Relaxed structures: Li2Si2O5

Biaxial strain was applied to Li2Si2O5 in the (001) plane. Positive strain is tensile. The atoms and the rest of the lattice relaxed, so that the only stress is the imposed one.

Li2Si2O5 (Ccc2), +1% biaxial strain in the (001) plane, relaxed in PBEsol (VASP):
{"group": "Ccc2", "cell": {"a": 5.891, "b": 14.838, "c": 4.765}, "sites": [["Li", "8d", 0.1524, 0.0572, 0.5935], ["O", "4c", 0.25, 0.25, 0.0357], ["O", "8d", 0.0929, 0.3622, 0.4311], ["O", "8d", 0.1687, 0.0719, 0.0008], ["Si", "8d", 0.1565, 0.3515, 0.0931]]}

Li2Si2O5 (Ccc2), +2% biaxial strain in the (001) plane, relaxed in PBEsol (VASP):
{"group": "Ccc2", "cell": {"a": 5.95, "b": 14.985, "c": 4.737}, "sites": [["Li", "8d", 0.1525, 0.0571, 0.5915], ["O", "4c", 0.25, 0.25, 0.0359], ["O", "8d", 0.0913, 0.3615, 0.4316], ["O", "8d", 0.1695, 0.0728, 0.0028], ["Si", "8d", 0.1568, 0.3508, 0.0925]]}

Li2Si2O5 (Ccc2), +3% biaxial strain in the (001) plane, relaxed in PBEsol (VASP):
{"group": "Ccc2", "cell": {"a": 6.008, "b": 15.132, "c": 4.709}, "sites": [["Li", "8d", 0.1526, 0.0572, 0.5896], ["O", "4c", 0.25, 0.25, 0.0359], ["O", "8d", 0.0897, 0.3607, 0.4323], ["O", "8d", 0.1705, 0.0738, 0.0047], ["Si", "8d", 0.157, 0.3501, 0.0918]]}

Li2Si2O5 (Ccc2), +3% biaxial strain in the (001) plane, other dimensions held, relaxed in PBEsol (VASP):
{"group": "Ccc2", "cell": {"a": 6.008, "b": 15.132, "c": 4.793}, "sites": [["Li", "8d", 0.1525, 0.0572, 0.5942], ["O", "4c", 0.25, 0.25, 0.0397], ["O", "8d", 0.0868, 0.3612, 0.4257], ["O", "8d", 0.17, 0.0739, 0.0052], ["Si", "8d", 0.1565, 0.3503, 0.0914]]}
